Relaxed structures: W2GeSi3

One point defect at a time was put into W2GeSi3: Si vacancy (next to 2 Ge, 3 Si and 5 W); W vacancy (next to 10 Si). The perfect cell has 24 atoms. Its lattice was held, and the atoms relaxed.

A neutral Si vacancy (next to 2 Ge, 3 Si and 5 W) in W2GeSi3 (Cmmm), 24-atom cell, relaxed in PBEsol:
23
Lattice="0 -6.4583 0 -6.4585 0 0 -3.2292 0 -7.9051" pbc="T T T"
W -6.43 -4.811 -7.893
W -3.27 -4.801 -7.885
W -3.27 -1.658 -7.885
W -6.43 -1.648 -7.893
Si -8.054 0 -6.781
Si -8.045 -3.229 -6.619
Si -4.883 -3.229 -6.607
Si -4.878 0 -6.611
Si -6.484 -4.846 -5.268
Ge -3.203 -4.842 -5.278
Si -6.484 -1.612 -5.268
Ge -3.203 -1.616 -5.278
W -4.846 -3.229 -3.961
W -8.07 0 -3.97
W -4.849 0 -4.019
W -1.603 -3.229 -3.923
Ge -6.377 -4.918 -2.571
Si -3.285 -4.909 -2.599
Ge -6.377 -1.54 -2.571
Si -3.285 -1.549 -2.599
Si -4.812 -3.229 -1.285
Si -1.641 -3.229 -1.331
Si -1.654 0 -1.285

A neutral W vacancy (next to 10 Si) in W2GeSi3 (Cmmm), 24-atom cell, relaxed in PBEsol:
{"group": "Cmmm", "cell": {"a": 6.458, "b": 15.81, "c": 6.458}, "sites": [["Ge", "4i", 0, 0.1668, 0], ["Ge", "4j", 0, 0.1638, 0.5], ["Si", "4i", 0, 0.3337, 0], ["Si", "4j", 0, 0.3328, 0.5], ["Si", "16r", 0.239, 0.4206, 0.2437], ["W", "2a", 0, 0, 0], ["W", "2c", 0, 0.5, 0.5], ["W", "2d", 0, 0, 0.5], ["W", "8m", 0.25, 0.25, 0.2496]]}
